Relaxed structures: HfCuSn

In HfCuSn, one Hf atom in 8 was replaced by Ti, Mn or Zr. All runs used one cell of 24 atoms, in which the atoms and the lattice relaxed.

HfCuSn (P4/nmm), relaxed in PBEsol (VASP):
{"group": "P4/nmm", "origin": 2, "cell": {"a": 3.967, "c": 6.936}, "sites": [["Cu", "2a", 0.25, 0.75, 0], ["Hf", "2c", 0.25, 0.25, 0.3463], ["Sn", "2c", 0.25, 0.25, 0.7587]]}

Ti substituting for Hf in HfCuSn (P4/nmm), 1 in 8, relaxed in PBEsol (VASP):
{"group": "I4mm", "cell": {"a": 7.925, "c": 13.798}, "sites": [["Cu", "8d", 0, 0.2483, 0.9989], ["Cu", "8d", 0, 0.2484, 0.501], ["Hf", "2a", 0, 0, 0.6694], ["Hf", "4b", 0, 0.5, 0.1724], ["Hf", "8c", 0.25, 0.25, 0.8282], ["Sn", "2a", 0, 0, 0.3763], ["Sn", "2a", 0, 0, 0.8766], ["Sn", "4b", 0, 0.5, 0.3797], ["Sn", "8c", 0.2457, 0.2457, 0.1217], ["Ti", "2a", 0, 0, 0.1739]]}

Zr substituting for Hf in HfCuSn (P4/nmm), 1 in 8, relaxed in PBEsol (VASP):
{"group": "I4mm", "cell": {"a": 7.953, "c": 13.842}, "sites": [["Cu", "8d", 0, 0.2504, 0.4997], ["Cu", "8d", 0, 0.2521, 0.0001], ["Hf", "2a", 0, 0, 0.6734], ["Hf", "4b", 0, 0.5, 0.1717], ["Hf", "8c", 0.2496, 0.2496, 0.8279], ["Sn", "2a", 0, 0, 0.3796], ["Sn", "2a", 0, 0, 0.8808], ["Sn", "4b", 0, 0.5, 0.3784], ["Sn", "8c", 0.2493, 0.2493, 0.6208], ["Zr", "2a", 0, 0, 0.1721]]}
